Relaxed structures: Pd5PtAg2

In Pd5PtAg2, every Pt atom was replaced by Ni, Ir or Au. Each began in the structure of Pd5PtAg2, and the atoms and the lattice relaxed within its symmetry.

Pd5PtAg2 (P2/m), relaxed in optB86b-vdW (VASP):
{"group": "P2/m", "cell": {"a": 4.805, "b": 2.784, "c": 9.355, "beta": 100.09}, "sites": [["Ag", "1f", 0, 0.5, 0.5], ["Ag", "1g", 0.5, 0, 0.5], ["Pd", "1a", 0, 0, 0], ["Pd", "2m", 0.2518, 0, 0.7536], ["Pd", "2n", 0.2482, 0.5, 0.247], ["Pt", "1e", 0.5, 0.5, 0]]}

Pd5PtAg2 (P2/m), relaxed in OFR2 (VASP):
{"group": "P2/m", "cell": {"a": 4.774, "b": 2.768, "c": 9.299, "beta": 100.1}, "sites": [["Ag", "1f", 0, 0.5, 0.5], ["Ag", "1g", 0.5, 0, 0.5], ["Pd", "1a", 0, 0, 0], ["Pd", "2m", 0.2519, 0, 0.7536], ["Pd", "2n", 0.2481, 0.5, 0.247], ["Pt", "1e", 0.5, 0.5, 0]]}

Pd5PtAg2 (P2/m), relaxed in HISS (our DFT code):
{"group": "P2/m", "cell": {"a": 4.791, "b": 2.809, "c": 9.343, "beta": 100.42}, "sites": [["Ag", "1f", 0, 0.5, 0.5], ["Ag", "1g", 0.5, 0, 0.5], ["Pd", "1a", 0, 0, 0], ["Pd", "2m", 0.252, 0, 0.7537], ["Pd", "2n", 0.2472, 0.5, 0.2451], ["Pt", "1e", 0.5, 0.5, 0]]}

Pd5PtAg2 (P2/m), relaxed in HSE06 (our DFT code):
{"group": "P2/m", "cell": {"a": 4.783, "b": 2.808, "c": 9.379, "beta": 100.55}, "sites": [["Ag", "1f", 0, 0.5, 0.5], ["Ag", "1g", 0.5, 0, 0.5], ["Pd", "1a", 0, 0, 0], ["Pd", "2m", 0.2528, 0, 0.754], ["Pd", "2n", 0.247, 0.5, 0.2457], ["Pt", "1e", 0.5, 0.5, 0]]}

Pd5PtAg2 (P2/m), relaxed in LDA (SIESTA):
{"group": "P2/m", "cell": {"a": 4.735, "b": 2.737, "c": 9.152, "beta": 99.98}, "sites": [["Ag", "1f", 0, 0.5, 0.5], ["Ag", "1g", 0.5, 0, 0.5], ["Pd", "1a", 0, 0, 0], ["Pd", "2m", 0.2513, 0, 0.7541], ["Pd", "2n", 0.2486, 0.5, 0.2463], ["Pt", "1e", 0.5, 0.5, 0]]}

NiPd5Ag2 (P2/m), spin-polarized, relaxed in PBEsol (our DFT code):
{"group": "P2/m", "cell": {"a": 4.731, "b": 2.75, "c": 9.124, "beta": 100.4}, "sites": [["Ag", "1f", 0, 0.5, 0.5], ["Ag", "1g", 0.5, 0, 0.5], ["Ni", "1e", 0.5, 0.5, 0], ["Pd", "1a", 0, 0, 0], ["Pd", "2m", 0.2617, 0, 0.7635], ["Pd", "2n", 0.2474, 0.5, 0.2431]]}

NiPd5Ag2 (P2/m), spin-polarized, relaxed in HSE06 (our DFT code):
{"group": "P2/m", "cell": {"a": 4.807, "b": 2.837, "c": 9.186, "beta": 101.84}, "sites": [["Ag", "1f", 0, 0.5, 0.5], ["Ag", "1g", 0.5, 0, 0.5], ["Ni", "1e", 0.5, 0.5, 0], ["Pd", "1a", 0, 0, 0], ["Pd", "2m", 0.2713, 0, 0.7659], ["Pd", "2n", 0.2387, 0.5, 0.2433]]}

Pd5IrAg2 (P2/m), relaxed in PBEsol (our DFT code):
{"group": "P2/m", "cell": {"a": 4.769, "b": 2.759, "c": 9.196, "beta": 99.89}, "sites": [["Ag", "1f", 0, 0.5, 0.5], ["Ag", "1g", 0.5, 0, 0.5], ["Ir", "1e", 0.5, 0.5, 0], ["Pd", "1a", 0, 0, 0], ["Pd", "2m", 0.2554, 0, 0.758], ["Pd", "2n", 0.2482, 0.5, 0.2446]]}

Pd5IrAg2 (P2/m), relaxed in HSE06 (our DFT code):
{"group": "P2/m", "cell": {"a": 4.798, "b": 2.788, "c": 9.302, "beta": 100.61}, "sites": [["Ag", "1f", 0, 0.5, 0.5], ["Ag", "1g", 0.5, 0, 0.5], ["Ir", "1e", 0.5, 0.5, 0], ["Pd", "1a", 0, 0, 0], ["Pd", "2m", 0.2626, 0, 0.7611], ["Pd", "2n", 0.2418, 0.5, 0.2453]]}

Pd5AuAg2 (P2/m), relaxed in PBEsol (our DFT code):
{"group": "P2/m", "cell": {"a": 4.817, "b": 2.776, "c": 9.292, "beta": 99.71}, "sites": [["Ag", "1f", 0, 0.5, 0.5], ["Ag", "1g", 0.5, 0, 0.5], ["Au", "1e", 0.5, 0.5, 0], ["Pd", "1a", 0, 0, 0], ["Pd", "2m", 0.248, 0, 0.7505], ["Pd", "2n", 0.2492, 0.5, 0.2487]]}

Pd5AuAg2 (P2/m), relaxed in optB86b-vdW (VASP):
{"group": "P2/m", "cell": {"a": 4.859, "b": 2.799, "c": 9.364, "beta": 99.7}, "sites": [["Ag", "1f", 0, 0.5, 0.5], ["Ag", "1g", 0.5, 0, 0.5], ["Au", "1e", 0.5, 0.5, 0], ["Pd", "1a", 0, 0, 0], ["Pd", "2m", 0.2477, 0, 0.7504], ["Pd", "2n", 0.2495, 0.5, 0.2488]]}

Pd5AuAg2 (P2/m), relaxed in OFR2 (VASP):
{"group": "P2/m", "cell": {"a": 4.827, "b": 2.782, "c": 9.307, "beta": 99.7}, "sites": [["Ag", "1f", 0, 0.5, 0.5], ["Ag", "1g", 0.5, 0, 0.5], ["Au", "1e", 0.5, 0.5, 0], ["Pd", "1a", 0, 0, 0], ["Pd", "2m", 0.2477, 0, 0.7504], ["Pd", "2n", 0.2495, 0.5, 0.2488]]}

Pd5AuAg2 (P2/m), relaxed in HISS (our DFT code):
{"group": "P2/m", "cell": {"a": 4.916, "b": 2.8, "c": 9.342, "beta": 99.25}, "sites": [["Ag", "1f", 0, 0.5, 0.5], ["Ag", "1g", 0.5, 0, 0.5], ["Au", "1e", 0.5, 0.5, 0], ["Pd", "1a", 0, 0, 0], ["Pd", "2m", 0.2462, 0, 0.7514], ["Pd", "2n", 0.2523, 0.5, 0.2497]]}

Pd5AuAg2 (P2/m), relaxed in HSE06 (our DFT code):
{"group": "P2/m", "cell": {"a": 4.9, "b": 2.802, "c": 9.367, "beta": 99.35}, "sites": [["Ag", "1f", 0, 0.5, 0.5], ["Ag", "1g", 0.5, 0, 0.5], ["Au", "1e", 0.5, 0.5, 0], ["Pd", "1a", 0, 0, 0], ["Pd", "2m", 0.2462, 0, 0.7513], ["Pd", "2n", 0.252, 0.5, 0.2493]]}

Pd5AuAg2 (P2/m), relaxed in LDA (SIESTA):
{"group": "P2/m", "cell": {"a": 4.766, "b": 2.757, "c": 9.172, "beta": 99.96}, "sites": [["Ag", "1f", 0, 0.5, 0.5], ["Ag", "1g", 0.5, 0, 0.5], ["Au", "1e", 0.5, 0.5, 0], ["Pd", "1a", 0, 0, 0], ["Pd", "2m", 0.2484, 0, 0.7504], ["Pd", "2n", 0.2475, 0.5, 0.2479]]}

NiPd5Ag2 (P2/m), held on the lattice of Pd5PtAg2, spin-polarized, relaxed in r2SCAN (our DFT code):
{"group": "P2/m", "cell": {"a": 4.807, "b": 2.789, "c": 9.364, "beta": 100.17}, "sites": [["Ag", "1f", 0, 0.5, 0.5], ["Ag", "1g", 0.5, 0, 0.5], ["Ni", "1e", 0.5, 0.5, 0], ["Pd", "1a", 0, 0, 0], ["Pd", "2m", 0.2712, 0, 0.7677], ["Pd", "2n", 0.2399, 0.5, 0.2434]]}

NiPd5Ag2 (P2/m), held on the lattice of Pd5PtAg2, spin-polarized, relaxed in PBEsol (our DFT code):
{"group": "P2/m", "cell": {"a": 4.769, "b": 2.761, "c": 9.279, "beta": 100.04}, "sites": [["Ag", "1f", 0, 0.5, 0.5], ["Ag", "1g", 0.5, 0, 0.5], ["Ni", "1e", 0.5, 0.5, 0], ["Pd", "1a", 0, 0, 0], ["Pd", "2m", 0.2625, 0, 0.7642], ["Pd", "2n", 0.2465, 0.5, 0.2426]]}

NiPd5Ag2 (P2/m), held on the lattice of Pd5PtAg2, spin-polarized, relaxed in HSE06 (our DFT code):
{"group": "P2/m", "cell": {"a": 4.783, "b": 2.808, "c": 9.379, "beta": 100.56}, "sites": [["Ag", "1f", 0, 0.5, 0.5], ["Ag", "1g", 0.5, 0, 0.5], ["Ni", "1e", 0.5, 0.5, 0], ["Pd", "1a", 0, 0, 0], ["Pd", "2m", 0.2724, 0, 0.7673], ["Pd", "2n", 0.2376, 0.5, 0.2441]]}
